Trigonal Hf7ZrV6Fe6W4 from first principles

This crystal was built from Zr2V3W (R-3m) by making a 2 + 2 superlattice of V and Fe (0001) planes ({111} on the underlying cubic axes), then replacing 87.5% of the Zr by Hf in an ordered pattern.

How was it computed?
Structure relaxed by r2SCAN in a DFT program. Relaxed separately: PBEsol.

Computing times, on virtual CPUs of a shared AMD EPYC server
Method | k-points | One run
r2SCAN | 7×7×7 | 3.1 min on 16 CPUs
PBEsol | 7×7×7 | 2.7 min on 16 CPUs
r2SCAN (second run) | 7×7×7 | 4 min on 6 CPUs
One run is the wall time to compute the 24-atom cell from scratch, at fixed geometry with those k-points, plus any analysis of its bands, orbitals and charges, which differs between methods.

r2SCAN tends to overstate a metal's moments. Bulk Hf7ZrV6Fe6W4 was computed with parallel spins. At its relaxed geometry under PBEsol, the lower of two antiparallel starts ends within 15 meV per magnetic atom, so the true order is left open. That test may not hold for r2SCAN, which finds much larger moments.

Where are the atoms?
data_Hf7ZrV6Fe6W4
_symmetry_space_group_name_H-M 'R3m'
_symmetry_Int_Tables_number 160
_cell_length_a 5.133
_cell_length_b 5.133
_cell_length_c 50.676
_cell_angle_alpha 90
_cell_angle_beta 90
_cell_angle_gamma 120
loop_
_atom_site_label
_atom_site_fract_x
_atom_site_fract_y
_atom_site_fract_z
Fe1 0.3326 0.1663 0.291
Fe2 0.166 0.3321 0.209
V1 0.0009 0.5004 0.1261
V2 0.3325 0.1662 0.0406
Hf1 0 0 0.6542
Hf2 0 0 0.9069
Hf3 0 0 0.1584
Hf4 0 0 0.4059
Zr1 0 0 0.593
Hf5 0 0 0.8459
Hf6 0 0 0.0941
Hf7 0 0 0.3416
W1 0 0 0.9988
W2 0 0 0.25
W3 0 0 0.5012
W4 0 0 0.75

What does the calculation predict?
Method | Formation energy (eV/atom) | Spin moment per atom (μB) | Volume per atom (Å³)
r2SCAN | −0.088 | 0.35 | 16.06
PBEsol | −0.168 | 0.20 | 15.35

It has no band gap in r2SCAN, and the states at the Fermi level are mainly V d and Hf d.

What is known of its stability?
At 0 K, the machine-learned potential MACE-MPA-0 finds no imaginary vibration at the zone centre.